Relaxed structures: LuSeO3Cl

Films of LuSeO3Cl with (010) faces were cut to different thicknesses. Each has the bulk's composition, and bare surfaces. The in-plane lattice was held at the bulk's, and all atoms relaxed.

LuSeO3Cl (Pnma), relaxed in HSE06:
{"group": "Pnma", "cell": {"a": 7.362, "b": 6.846, "c": 8.639}, "sites": [["Cl", "4c", 0.075, 0.75, 0.3116], ["Lu", "4c", 0.1007, 0.25, 0.9611], ["O", "4c", 0.2498, 0.75, 0.676], ["O", "8d", 0.1356, 0.5727, 0.9281], ["Se", "4c", 0.2169, 0.25, 0.3664]]}

LuSeO3Cl (Pnma), relaxed in PBEsol:
{"group": "Pnma", "cell": {"a": 7.105, "b": 6.813, "c": 8.638}, "sites": [["Cl", "4c", 0.0631, 0.75, 0.3171], ["Lu", "4c", 0.0999, 0.25, 0.9597], ["O", "4c", 0.2482, 0.75, 0.6747], ["O", "8d", 0.1414, 0.5709, 0.933], ["Se", "4c", 0.2048, 0.25, 0.3657]]}

LuSeO3Cl (Pnma), relaxed in r2SCAN:
{"group": "Pnma", "cell": {"a": 7.218, "b": 6.825, "c": 8.654}, "sites": [["Cl", "4c", 0.0685, 0.75, 0.3138], ["Lu", "4c", 0.1005, 0.25, 0.9604], ["O", "4c", 0.2487, 0.75, 0.6752], ["O", "8d", 0.139, 0.5716, 0.9303], ["Se", "4c", 0.2102, 0.25, 0.3655]]}

LuSeO3Cl (Pnma), relaxed in r2SCAN+D4:
{"group": "Pnma", "cell": {"a": 7.12, "b": 6.806, "c": 8.652}, "sites": [["Cl", "4c", 0.0627, 0.75, 0.3158], ["Lu", "4c", 0.1011, 0.25, 0.9605], ["O", "4c", 0.2485, 0.75, 0.6761], ["O", "8d", 0.142, 0.5714, 0.932], ["Se", "4c", 0.206, 0.25, 0.3657]]}

The (010) surface of LuSeO3Cl (Pnma), 3.4 Å film, relaxed in HSE06:
12
Lattice="8.6361 0 0 0 7.3692 0 0 0 15.4403" pbc="T T F"
O 3.629 2.808 6.463
O 0.689 6.492 6.463
Lu 8.434 0.589 7.72
Se 3.143 1.75 7.72
O 1.458 1.906 7.72
Cl 6.836 2.746 7.72
Lu 4.521 4.274 7.72
Se 1.175 5.434 7.72
O 2.86 5.591 7.72
Cl 6.118 6.431 7.72
O 3.629 2.808 8.978
O 0.689 6.492 8.978

The (010) surface of LuSeO3Cl (Pnma), 3.4 Å film, relaxed in PBEsol:
12
Lattice="8.6383 0 0 0 7.1052 0 0 0 15.4403" pbc="T T F"
O 3.68 2.674 6.442
O 0.639 6.227 6.442
Lu 8.41 0.562 7.72
Se 3.144 1.625 7.72
O 1.446 1.862 7.72
Cl 6.897 2.758 7.72
Lu 4.548 4.115 7.72
Se 1.175 5.178 7.72
O 2.873 5.415 7.72
Cl 6.06 6.31 7.72
O 3.68 2.674 8.999
O 0.639 6.227 8.999

The (010) surface of LuSeO3Cl (Pnma), 3.4 Å film, relaxed in r2SCAN:
12
Lattice="8.6542 0 0 0 7.2174 0 0 0 15.4403" pbc="T T F"
O 3.655 2.732 6.452
O 0.672 6.34 6.452
Lu 8.437 0.573 7.72
Se 3.144 1.677 7.72
O 1.453 1.88 7.72
Cl 6.88 2.754 7.72
Lu 4.544 4.182 7.72
Se 1.183 5.285 7.72
O 2.874 5.489 7.72
Cl 6.101 6.362 7.72
O 3.655 2.732 8.989
O 0.672 6.34 8.989

The (010) surface of LuSeO3Cl (Pnma), 6.8 Å film, relaxed in HSE06:
24
Lattice="8.6361 0 0 0 7.3692 0 0 0 18.8469" pbc="T T F"
O 3.47 3.231 6.482
O 0.848 6.916 6.482
Cl 6.814 2.984 7.275
Cl 6.14 6.669 7.275
Se 3.047 1.935 7.458
Se 1.271 5.619 7.458
O 1.407 2.143 7.744
O 2.911 5.828 7.744
Lu 8.321 0.864 7.824
Lu 4.633 4.549 7.824
O 3.708 2.693 8.882
O 0.61 6.378 8.882
O 8.026 0.991 9.965
O 4.928 4.676 9.965
Lu 4.003 2.821 11.023
Lu 0.315 6.505 11.023
O 5.725 1.541 11.103
O 7.229 5.226 11.103
Se 7.365 1.75 11.389
Se 5.589 5.435 11.389
Cl 2.496 0.7 11.572
Cl 1.822 4.385 11.572
O 7.788 0.454 12.365
O 5.166 4.138 12.365

The (010) surface of LuSeO3Cl (Pnma), 6.8 Å film, relaxed in PBEsol:
24
Lattice="8.6383 0 0 0 7.1052 0 0 0 18.8469" pbc="T T F"
O 3.531 3.097 6.454
O 0.788 6.65 6.454
Cl 6.887 2.999 7.318
Cl 6.071 6.552 7.318
Se 3.053 1.804 7.441
Se 1.266 5.356 7.441
O 1.405 2.096 7.738
O 2.914 5.648 7.738
Lu 8.307 0.845 7.834
Lu 4.65 4.397 7.834
O 3.756 2.557 8.881
O 0.564 6.11 8.881
O 8.075 0.996 9.966
O 4.883 4.548 9.966
Lu 3.988 2.708 11.013
Lu 0.331 6.261 11.013
O 5.724 1.457 11.109
O 7.234 5.01 11.109
Se 7.372 1.749 11.406
Se 5.586 5.302 11.406
Cl 2.568 0.554 11.528
Cl 1.752 4.106 11.528
O 7.85 0.456 12.393
O 5.108 4.008 12.393

The (010) surface of LuSeO3Cl (Pnma), 6.8 Å film, relaxed in r2SCAN:
24
Lattice="8.6542 0 0 0 7.2174 0 0 0 18.8469" pbc="T T F"
O 3.51 3.161 6.467
O 0.817 6.769 6.467
Cl 6.881 3.02 7.339
Cl 6.1 6.629 7.339
Se 3.065 1.859 7.441
Se 1.262 5.467 7.441
Lu 8.336 0.864 7.836
O 1.424 2.112 7.751
Lu 4.646 4.473 7.836
O 2.903 5.721 7.751
O 3.757 2.607 8.875
O 0.57 6.215 8.875
O 8.084 1.002 9.971
O 4.897 4.611 9.971
Lu 4.009 2.745 11.011
Lu 0.318 6.353 11.011
O 5.751 1.497 11.096
O 7.23 5.105 11.096
Se 7.392 1.75 11.406
Se 5.589 5.359 11.406
Cl 2.554 0.588 11.508
Cl 1.773 4.197 11.508
O 7.837 0.448 12.38
O 5.145 4.057 12.38

The (010) surface of LuSeO3Cl (Pnma), 10.2 Å film, relaxed in HSE06:
36
Lattice="8.6361 0 0 0 7.3692 0 0 0 22.2536" pbc="T T F"
O 3.544 2.963 6.472
O 0.774 6.647 6.472
Cl 6.865 2.882 7.316
Cl 6.089 6.567 7.316
Se 3.104 1.746 7.545
Se 1.214 5.43 7.545
O 1.445 1.944 7.716
O 2.873 5.629 7.716
Lu 8.345 0.698 7.761
Lu 4.609 4.383 7.761
O 3.704 2.633 8.917
O 0.614 6.317 8.917
O 7.985 0.93 9.914
O 4.969 4.614 9.914
Cl 2.691 0.478 11.127
O 5.822 1.777 11.127
Se 7.463 2.018 11.127
Lu 3.944 2.851 11.127
Cl 1.627 4.163 11.127
O 7.132 5.461 11.127
Se 5.491 5.703 11.127
Lu 0.374 6.535 11.127
O 7.985 0.93 12.34
O 4.969 4.614 12.34
O 3.704 2.633 13.337
O 0.614 6.317 13.337
Lu 8.345 0.698 14.493
O 1.445 1.944 14.538
Lu 4.609 4.383 14.493
O 2.873 5.629 14.538
Se 3.104 1.746 14.708
Se 1.214 5.43 14.708
Cl 6.865 2.882 14.937
Cl 6.089 6.567 14.937
O 3.544 2.963 15.782
O 0.774 6.647 15.782

The (010) surface of LuSeO3Cl (Pnma), 10.2 Å film, relaxed in PBEsol:
36
Lattice="8.6383 0 0 0 7.1052 0 0 0 22.2536" pbc="T T F"
O 3.638 2.79 6.453
O 0.681 6.342 6.453
Cl 6.94 2.899 7.395
Cl 6.018 6.452 7.395
Se 3.119 1.6 7.55
Se 1.2 5.152 7.55
O 1.445 1.882 7.676
O 2.874 5.435 7.676
Lu 8.333 0.674 7.771
Lu 4.625 4.226 7.771
O 3.723 2.514 8.936
O 0.596 6.066 8.936
O 8.038 0.94 9.91
O 4.919 4.493 9.91
Cl 2.751 0.373 11.127
O 5.815 1.704 11.127
Se 7.46 2.036 11.127
Lu 3.933 2.761 11.127
Cl 1.568 3.925 11.127
O 7.143 5.257 11.127
Se 5.497 5.589 11.127
Lu 0.386 6.314 11.127
O 8.038 0.94 12.344
O 4.919 4.493 12.344
O 3.723 2.514 13.318
O 0.596 6.066 13.318
Lu 8.333 0.674 14.482
Lu 4.625 4.226 14.482
O 1.445 1.882 14.578
O 2.874 5.435 14.578
Se 3.119 1.6 14.704
Se 1.2 5.152 14.704
Cl 6.94 2.899 14.859
Cl 6.018 6.452 14.859
O 3.638 2.79 15.8
O 0.681 6.342 15.8

The (010) surface of LuSeO3Cl (Pnma), 10.2 Å film, relaxed in r2SCAN:
36
Lattice="8.6542 0 0 0 7.2174 0 0 0 22.2536" pbc="T T F"
O 3.585 2.872 6.466
O 0.743 6.481 6.466
Cl 6.92 2.898 7.375
Cl 6.061 6.507 7.375
Se 3.116 1.661 7.549
Se 1.211 5.27 7.549
O 1.452 1.907 7.721
O 2.875 5.516 7.721
Lu 8.356 0.686 7.771
Lu 4.625 4.295 7.771
O 3.734 2.554 8.928
O 0.593 6.162 8.928
O 8.025 0.935 9.912
O 4.957 4.543 9.912
Cl 2.719 0.418 11.127
O 5.83 1.733 11.127
Se 7.471 2.028 11.127
Lu 3.948 2.795 11.127
Cl 1.608 4.027 11.127
O 7.151 5.341 11.127
Se 5.51 5.636 11.127
Lu 0.379 6.403 11.127
O 8.025 0.935 12.341
O 4.957 4.543 12.341
O 3.734 2.554 13.326
O 0.593 6.162 13.326
Lu 8.356 0.686 14.483
O 1.452 1.907 14.532
Lu 4.625 4.295 14.483
O 2.875 5.516 14.532
Se 3.116 1.661 14.705
Se 1.211 5.27 14.705
Cl 6.92 2.898 14.878
Cl 6.061 6.507 14.878
O 3.585 2.872 15.788
O 0.743 6.481 15.788

The (010) surface of LuSeO3Cl (Pnma), 10.2 Å film, relaxed in r2SCAN+D4:
36
Lattice="8.6519 0 0 0 7.1194 0 0 0 22.2536" pbc="T T F"
O 3.609 2.809 6.469
O 0.717 6.369 6.469
Cl 6.954 2.919 7.402
Cl 6.023 6.479 7.402
Se 3.126 1.607 7.556
Se 1.2 5.167 7.556
O 1.466 1.879 7.729
O 2.86 5.438 7.729
Lu 8.353 0.684 7.777
Lu 4.625 4.244 7.777
O 3.752 2.497 8.932
O 0.574 6.056 8.932
O 8.039 0.944 9.914
O 4.939 4.503 9.914
Cl 2.737 0.37 11.127
O 5.837 1.708 11.127
Se 7.473 2.031 11.127
Lu 3.949 2.752 11.127
Cl 1.589 3.93 11.127
O 7.141 5.268 11.127
Se 5.505 5.591 11.127
Lu 0.377 6.311 11.127
O 8.039 0.944 12.339
O 4.939 4.503 12.339
O 3.752 2.497 13.322
O 0.574 6.056 13.322
Lu 8.353 0.684 14.477
O 1.466 1.879 14.524
Lu 4.625 4.244 14.477
O 2.86 5.438 14.524
Se 3.126 1.607 14.697
Se 1.2 5.167 14.697
Cl 6.954 2.919 14.852
Cl 6.023 6.479 14.852
O 3.609 2.809 15.785
O 0.717 6.369 15.785
